Relaxed structures: Ti2TaNbRu4

One point defect at a time was put into Ti2TaNbRu4: Nb vacancy; Nb-on-Ru antisite; Ru-on-Ta antisite. The perfect cell has 32 atoms. Its lattice was held, and the atoms relaxed.

Ti2TaNbRu4 (P4/mmm), relaxed in PBE (VASP):
{"group": "P4/mmm", "cell": {"a": 4.422, "c": 6.266}, "sites": [["Nb", "1d", 0.5, 0.5, 0.5], ["Ru", "4i", 0, 0.5, 0.2482], ["Ta", "1c", 0.5, 0.5, 0], ["Ti", "1a", 0, 0, 0], ["Ti", "1b", 0, 0, 0.5]]}

A neutral Nb vacancy in Ti2TaNbRu4 (P4/mmm), 32-atom cell, relaxed in PBE (VASP):
{"group": "I4/mmm", "cell": {"a": 8.844, "c": 12.532}, "sites": [["Nb", "2a", 0, 0, 0], ["Nb", "4c", 0, 0.5, 0], ["Ru", "16n", 0, 0.2476, 0.1245], ["Ru", "16n", 0, 0.2497, 0.3748], ["Ta", "4d", 0, 0.5, 0.25], ["Ta", "4e", 0, 0, 0.2577], ["Ti", "8f", 0.25, 0.25, 0.25], ["Ti", "8h", 0.2423, 0.2423, 0.5]]}

A neutral Nb-on-Ru antisite in Ti2TaNbRu4 (P4/mmm), 32-atom cell, relaxed in PBE (VASP):
32
Lattice="0 8.8442 0 -8.8442 0 0 4.4221 4.4221 6.2661" pbc="T T T"
Ti -4.422 0 0.001
Ti 0 0 0.001
Ta -6.633 2.216 0.004
Ti -4.417 4.422 0.001
Ti -0.005 4.422 0.001
Ta -6.633 6.629 0.004
Ru -6.633 8.844 1.522
Ru -4.423 2.211 1.561
Ru 0.001 2.211 1.561
Ru -6.633 4.422 1.56
Ru -2.211 4.422 1.595
Ru -4.423 6.633 1.561
Ru 0.001 6.633 1.561
Ru -2.211 8.844 1.556
Ti -4.425 4.422 3.131
Ti 0.003 4.422 3.131
Nb -2.211 6.636 3.131
Nb 2.211 6.646 3.147
Ti -4.419 8.844 3.128
Ti -0.003 8.844 3.128
Nb 2.211 11.043 3.147
Nb -2.211 11.052 3.131
Ru -2.211 4.422 4.703
Ru 2.211 4.422 4.706
Ru -4.394 6.606 4.708
Ru -0.028 6.606 4.708
Ru -2.211 8.844 4.708
Nb 2.211 8.844 4.691
Ru -4.394 11.082 4.708
Ru -0.028 11.082 4.708
Ta 2.211 6.635 6.262
Ta 2.211 11.053 6.262

A neutral Ru-on-Ta antisite in Ti2TaNbRu4 (P4/mmm), 32-atom cell, relaxed in PBE (VASP):
{"group": "I4/mmm", "cell": {"a": 8.844, "c": 12.532}, "sites": [["Nb", "4d", 0, 0.5, 0.25], ["Nb", "4e", 0, 0, 0.2366], ["Ru", "2a", 0, 0, 0], ["Ru", "16n", 0, 0.2467, 0.3761], ["Ru", "16n", 0, 0.2596, 0.1292], ["Ta", "2b", 0, 0, 0.5], ["Ta", "4c", 0, 0.5, 0], ["Ti", "8f", 0.25, 0.25, 0.25], ["Ti", "8h", 0.2372, 0.2372, 0]]}
